Computed properties of WNiP2 (P-3m1)

This crystal was built from CrNiP2 (P-3m1; itself made from CrAs by substitution) by replacing Cr by W.

PBEsol: plane-wave DFT (VASP), gave the structure
PET-OMat-S: machine-learned potential, relaxed for itself

Computing times, on virtual CPUs of a shared server
Method | k-points | One run
PBEsol (VASP) | 13×13×7 | 68 s on 1 CPU
TPSS (VASP) | 13×13×7 | 7 min on 1 CPU
PET-OMat-S | n/a | under 1 s on 1 CPU
One run is the wall time to compute the 4-atom cell from scratch, at fixed geometry with those k-points, plus any analysis of its bands, orbitals and charges, which differs between methods.

A machine-learned potential finds that this structure, once disturbed, distorts and gains at least 20 meV per atom. The density of states is a broadened average over interpolated bands, and can be 20% or more from the value at the Fermi level itself. The properties listed below are for a state with no moment on Ni. The formation energy's elemental references include orthorhombic P. The Fermi velocity is from interpolated bands, which at times puts it 10 to 20% too low.

Trigonal, P-3m1 (No. 164), with a = 3.314 Å, c = 5.551 Å
P 2d (1/3, 2/3, 0.281)
W 1a (0, 0, 0)
Ni 1b (0, 0, 1/2)

Property | PBEsol | PET-OMat-S
Formation energy (eV/atom) | −0.503 | −0.394
Volume per atom (Å³) | 13.20 | 13.65
Bulk modulus (GPa) | n/a | 185
Density of states at E_F (states/eV per atom) | 0.24 | n/a
Mean Fermi velocity (10⁵ m/s) | 5.0 | n/a

It has no band gap in PBEsol, and the states at the Fermi level are mainly W d and Ni d. With 18×18×9 k-points in place of 13×13×7, PBEsol gives a mean Fermi velocity of 5.4 × 10⁵ m/s.

At 0 K, PET-OMat-S finds it unstable, with imaginary vibration in a supercell of 16 atoms (down to 38i cm⁻¹).